MgCdZn3O5 (Imm2)

The starting structure is that of ZnO (F-43m), with 1/5 of the Zn replaced by Cd and 1/5 of the Zn replaced by Mg in one ordered arrangement.

Method
We optimised the atoms and lattice with plane-wave r2SCAN in our DFT code, keeping the symmetry. We then ran the hybrid HSE06 (VASP) on the result.

Computing times, on virtual CPUs of a shared AMD EPYC server
Method | k-points | One run
r2SCAN (our DFT code) | 7×7×7 | 97 s on 1 CPU
rSCAN (VASP) | 7×7×7 | not given
HLE17 (VASP) | 7×7×7 | not given
PBEsol0 (our DFT code) | 4×4×4 | 1.7 min on 1 CPU
HSE06 (VASP) | 4×4×4 | not given
One run is the wall time to compute the 10-atom cell from scratch, at fixed geometry with those k-points, plus any analysis of its bands, orbitals and charges, which differs between methods.

For the thermal conductivity, force constants were fitted to randomly displaced supercells, with k-meshes of their own, for the phonons' Boltzmann equation with three-phonon, four-phonon and isotope scattering. The crystal is perfect, ordered and at its 0 K volume, and conduction and scattering by electrons are left out. With r2SCAN or PBEsol, half of about 90 measured crystals came within a fifth and nine in ten within a factor of 2, not counting the softest and most anharmonic, for which no value is given. A random alloy can conduct several times less than an ordered one, and tens of times less if its masses differ widely. A learned potential lacks long-range dipole forces, and is typically 10 to 25% from DFT.

Structure
The crystal is orthorhombic (Imm2). Its primitive cell in POSCAR format:
MgCdZn3O5
1.0
0 -3.2844 0
-3.2814 0 0
1.6407 -1.6422 -11.6834
O Mg Zn Cd
5 1 3 1
Direct
0.9553 0.5447 0.0894
0.3619 0.1381 0.2762
0.7385 0.7615 0.523
0.1443 0.3557 0.7114
0.55 0.95 0.8999
0.4085 0.5915 0.1829
0.0028 0.9972 0.9945
0.1914 0.8086 0.6171
0.5972 0.4028 0.8056
0.8001 0.1999 0.3998

Properties
Band gap (eV): r2SCAN gives 1.07, HSE06 gives 2.23
Formation energy (eV/atom): r2SCAN gives −1.765
Volume per atom (Å³): r2SCAN gives 12.59
Mean lattice thermal conductivity at 300 K (W/(m K)): r2SCAN gives 17.13

In r2SCAN the gap is direct; the valence edge is mainly O p and Zn d. The hybrid PBEsol0 in our DFT code disagrees on the band gap, giving 2.84 eV.

Stability
At 0 K, r2SCAN finds no imaginary vibration at the zone centre.